Relaxed structures: Au2Cu

In Au2Cu, one Au atom in 18 was replaced by Zn or In. All runs used one cell of 27 atoms, in which the atoms and the lattice relaxed.

Zn substituting for Au in Au2Cu (P-3m1), 1 in 18, relaxed in PBEsol (VASP):
{"group": "R3m", "cell": {"a": 8.498, "c": 19.732}, "sites": [["Au", "3a", 0, 0, 0.1738], ["Au", "3a", 0, 0, 0.5066], ["Au", "9b", 0.1108, 0.2215, 0.7158], ["Au", "9b", 0.111, 0.222, 0.383], ["Au", "9b", 0.1111, 0.2222, 0.0508], ["Au", "18c", 0.0048, 0.3381, 0.5064], ["Cu", "9b", 0.2107, 0.1053, 0.9436], ["Cu", "9b", 0.2213, 0.4427, 0.2772], ["Cu", "9b", 0.2214, 0.4428, 0.945], ["Zn", "3a", 0, 0, 0.8351]]}

In substituting for Au in Au2Cu (P-3m1), 1 in 18, relaxed in PBEsol (VASP):
{"group": "R3m", "cell": {"a": 8.575, "c": 19.702}, "sites": [["Au", "3a", 0, 0, 0.1734], ["Au", "3a", 0, 0, 0.5064], ["Au", "9b", 0.1101, 0.555, 0.3817], ["Au", "9b", 0.1108, 0.2217, 0.3828], ["Au", "9b", 0.1111, 0.5556, 0.7168], ["Au", "18c", 0.0001, 0.3334, 0.1731], ["Cu", "9b", 0.2203, 0.1102, 0.945], ["Cu", "9b", 0.2217, 0.4433, 0.2776], ["Cu", "9b", 0.2221, 0.4441, 0.9448], ["In", "3a", 0, 0, 0.8357]]}
